Relaxed structures: CsRbH2Cl4

In CsRbH2Cl4, every Cl atom was replaced by Br or I. Each began in the structure of CsRbH2Cl4, and the atoms and the lattice relaxed within its symmetry.

CsRbH2Cl4 (I422), relaxed in PBEsol+D3 (GPAW):
{"group": "I422", "cell": {"a": 7.084, "c": 8.577}, "sites": [["Cl", "8j", 0.1554, 0.3446, 0.75], ["Cs", "2a", 0, 0, 0], ["H", "4d", 0, 0.5, 0.25], ["Rb", "2b", 0, 0, 0.5]]}

CsRbH2Cl4 (I422), relaxed in vdW-DF3-opt2 (Quantum ESPRESSO):
{"group": "I422", "cell": {"a": 7.172, "c": 8.498}, "sites": [["Cl", "8j", 0.1545, 0.3455, 0.75], ["Cs", "2a", 0, 0, 0], ["H", "4d", 0, 0.5, 0.25], ["Rb", "2b", 0, 0, 0.5]]}

CsRbH2Cl4 (I422), relaxed in LAK (VASP):
{"group": "I422", "cell": {"a": 7.167, "c": 8.593}, "sites": [["Cl", "8j", 0.1533, 0.3467, 0.75], ["Cs", "2a", 0, 0, 0], ["H", "4d", 0, 0.5, 0.25], ["Rb", "2b", 0, 0, 0.5]]}

CsRbH2Cl4 (I422), relaxed in r2SCAN0+SOC (our DFT code):
{"group": "I422", "cell": {"a": 7.226, "c": 8.663}, "sites": [["Cl", "8j", 0.1516, 0.3484, 0.75], ["Cs", "2a", 0, 0, 0], ["H", "4d", 0, 0.5, 0.25], ["Rb", "2b", 0, 0, 0.5]]}

CsRbH2Cl4 (I422), relaxed in WC (SIESTA):
{"group": "I422", "cell": {"a": 7.159, "c": 8.752}, "sites": [["Cl", "8j", 0.1555, 0.3445, 0.75], ["Cs", "2a", 0, 0, 0], ["H", "4d", 0, 0.5, 0.25], ["Rb", "2b", 0, 0, 0.5]]}

CsRbH2Br4 (I422), relaxed in PBEsol+D3 (GPAW):
{"group": "I422", "cell": {"a": 7.475, "c": 9.02}, "sites": [["Br", "8j", 0.1614, 0.3386, 0.75], ["Cs", "2a", 0, 0, 0], ["H", "4d", 0, 0.5, 0.25], ["Rb", "2b", 0, 0, 0.5]]}

CsRbH2Br4 (I422), relaxed in vdW-DF3-opt2 (Quantum ESPRESSO):
{"group": "I422", "cell": {"a": 7.587, "c": 8.782}, "sites": [["Br", "8j", 0.16, 0.34, 0.75], ["Cs", "2a", 0, 0, 0], ["H", "4d", 0, 0.5, 0.25], ["Rb", "2b", 0, 0, 0.5]]}

CsRbH2Br4 (I422), relaxed in LAK (VASP):
{"group": "I422", "cell": {"a": 7.609, "c": 8.915}, "sites": [["Br", "8j", 0.1585, 0.3415, 0.75], ["Cs", "2a", 0, 0, 0], ["H", "4d", 0, 0.5, 0.25], ["Rb", "2b", 0, 0, 0.5]]}

CsRbH2Br4 (I422), relaxed in r2SCAN0+SOC (our DFT code):
{"group": "I422", "cell": {"a": 7.636, "c": 9.003}, "sites": [["Br", "8j", 0.157, 0.343, 0.75], ["Cs", "2a", 0, 0, 0], ["H", "4d", 0, 0.5, 0.25], ["Rb", "2b", 0, 0, 0.5]]}

CsRbH2Br4 (I422), relaxed in WC (SIESTA):
{"group": "I422", "cell": {"a": 7.537, "c": 9.123}, "sites": [["Br", "8j", 0.1612, 0.3388, 0.75], ["Cs", "2a", 0, 0, 0], ["H", "4d", 0, 0.5, 0.25], ["Rb", "2b", 0, 0, 0.5]]}

CsRbH2I4 (I422), relaxed in PBEsol+D3 (GPAW):
{"group": "I422", "cell": {"a": 8.065, "c": 9.341}, "sites": [["Cs", "2a", 0, 0, 0], ["H", "4d", 0, 0.5, 0.25], ["I", "8j", 0.1678, 0.3322, 0.75], ["Rb", "2b", 0, 0, 0.5]]}

CsRbH2I4 (I422), relaxed in vdW-DF3-opt2 (Quantum ESPRESSO):
{"group": "I422", "cell": {"a": 8.22, "c": 9.108}, "sites": [["Cs", "2a", 0, 0, 0], ["H", "4d", 0, 0.5, 0.25], ["I", "8j", 0.1655, 0.3345, 0.75], ["Rb", "2b", 0, 0, 0.5]]}

CsRbH2I4 (I422), relaxed in LAK (VASP):
{"group": "I422", "cell": {"a": 8.306, "c": 9.32}, "sites": [["Cs", "2a", 0, 0, 0], ["H", "4d", 0, 0.5, 0.25], ["I", "8j", 0.1636, 0.3364, 0.75], ["Rb", "2b", 0, 0, 0.5]]}

CsRbH2I4 (I422), relaxed in r2SCAN0+SOC (our DFT code):
{"group": "I422", "cell": {"a": 8.277, "c": 9.443}, "sites": [["Cs", "2a", 0, 0, 0], ["H", "4d", 0, 0.5, 0.25], ["I", "8j", 0.1627, 0.3373, 0.75], ["Rb", "2b", 0, 0, 0.5]]}

CsRbH2I4 (I422), relaxed in WC (SIESTA):
{"group": "I422", "cell": {"a": 8.111, "c": 9.577}, "sites": [["Cs", "2a", 0, 0, 0], ["H", "4d", 0, 0.5, 0.25], ["I", "8j", 0.1677, 0.3323, 0.75], ["Rb", "2b", 0, 0, 0.5]]}

CsRbH2Br4 (I422), held on the lattice of CsRbH2Cl4, relaxed in r2SCAN (our DFT code):
{"group": "I422", "cell": {"a": 7.243, "c": 8.682}, "sites": [["Br", "8j", 0.1647, 0.3353, 0.75], ["Cs", "2a", 0, 0, 0], ["H", "4d", 0, 0.5, 0.25], ["Rb", "2b", 0, 0, 0.5]]}

CsRbH2Br4 (I422), held on the lattice of CsRbH2Cl4, relaxed in PBEsol (our DFT code):
{"group": "I422", "cell": {"a": 7.154, "c": 8.629}, "sites": [["Br", "8j", 0.1672, 0.3328, 0.75], ["Cs", "2a", 0, 0, 0], ["H", "4d", 0, 0.5, 0.25], ["Rb", "2b", 0, 0, 0.5]]}

CsRbH2Br4 (I422), held on the lattice of CsRbH2Cl4, relaxed in PBEsol+D3 (GPAW):
{"group": "I422", "cell": {"a": 7.084, "c": 8.577}, "sites": [["Br", "8j", 0.1685, 0.3315, 0.75], ["Cs", "2a", 0, 0, 0], ["H", "4d", 0, 0.5, 0.25], ["Rb", "2b", 0, 0, 0.5]]}

CsRbH2Br4 (I422), held on the lattice of CsRbH2Cl4, relaxed in vdW-DF3-opt2 (Quantum ESPRESSO):
{"group": "I422", "cell": {"a": 7.173, "c": 8.497}, "sites": [["Br", "8j", 0.1673, 0.3327, 0.75], ["Cs", "2a", 0, 0, 0], ["H", "4d", 0, 0.5, 0.25], ["Rb", "2b", 0, 0, 0.5]]}

CsRbH2Br4 (I422), held on the lattice of CsRbH2Cl4, relaxed in LAK (VASP):
{"group": "I422", "cell": {"a": 7.167, "c": 8.592}, "sites": [["Br", "8j", 0.1661, 0.3339, 0.75], ["Cs", "2a", 0, 0, 0], ["H", "4d", 0, 0.5, 0.25], ["Rb", "2b", 0, 0, 0.5]]}

CsRbH2Br4 (I422), held on the lattice of CsRbH2Cl4, relaxed in HSE06 (VASP):
{"group": "I422", "cell": {"a": 7.305, "c": 8.803}, "sites": [["Br", "8j", 0.1631, 0.3369, 0.75], ["Cs", "2a", 0, 0, 0], ["H", "4d", 0, 0.5, 0.25], ["Rb", "2b", 0, 0, 0.5]]}

CsRbH2Br4 (I422), held on the lattice of CsRbH2Cl4, relaxed in r2SCAN0+SOC (our DFT code):
{"group": "I422", "cell": {"a": 7.225, "c": 8.663}, "sites": [["Br", "8j", 0.1643, 0.3357, 0.75], ["Cs", "2a", 0, 0, 0], ["H", "4d", 0, 0.5, 0.25], ["Rb", "2b", 0, 0, 0.5]]}

CsRbH2Br4 (I422), held on the lattice of CsRbH2Cl4, relaxed in WC (SIESTA):
{"group": "I422", "cell": {"a": 7.159, "c": 8.753}, "sites": [["Br", "8j", 0.1682, 0.3318, 0.75], ["Cs", "2a", 0, 0, 0], ["H", "4d", 0, 0.5, 0.25], ["Rb", "2b", 0, 0, 0.5]]}
